Relaxed structures: BiSb3Se3Te3

In a sheet of BiSb3Se3Te3, every Bi atom was replaced by Sc, As or In. Each began in the structure of BiSb3Se3Te3, and the atoms and the in-plane lattice relaxed within its symmetry.

A sheet of ScSb3Se3Te3, relaxed in PBEsol (GPAW):
10
Lattice="7.1049 0 0 0 4.0602 0 0 0 20.1624" pbc="T T F"
Te 6.055 2.03 6.52
Se 2.272 0 6.915
Sb 4.697 0 8.091
Sc 1.273 2.03 8.312
Te 0.048 0 10.125
Te 3.507 2.03 10.201
Sb 2.325 0 12.174
Sb 5.918 2.03 12.261
Se 4.722 0 13.688
Se 1.155 2.03 13.71

A sheet of AsSb3Se3Te3, relaxed in PBEsol (GPAW):
10
Lattice="7.0199 0 0 0 4.0459 0 0 0 20.0544" pbc="T T F"
Te 6.02 2.023 6.465
Se 2.202 0 6.792
Sb 4.632 0 8.12
As 1.176 2.023 8.208
Te 0.056 0 10.051
Te 3.463 2.023 10.142
Sb 5.851 2.023 12.138
Sb 2.328 0 12.177
Se 4.718 0 13.657
Se 1.143 2.023 13.688

A sheet of InSb3Se3Te3, held on the lattice of BiSb3Se3Te3, relaxed in PBEsol (GPAW):
10
Lattice="7.168 0 0 0 4.1379 0 0 0 20.3489" pbc="T T F"
Te 5.997 2.069 6.62
Se 2.348 0 6.947
Sb 4.715 0 8.278
In 1.214 2.069 8.332
Te 0.038 0 10.26
Te 3.566 2.069 10.321
Sb 2.377 0 12.284
Sb 5.995 2.069 12.324
Se 4.828 0 13.747
Se 1.178 2.069 13.776
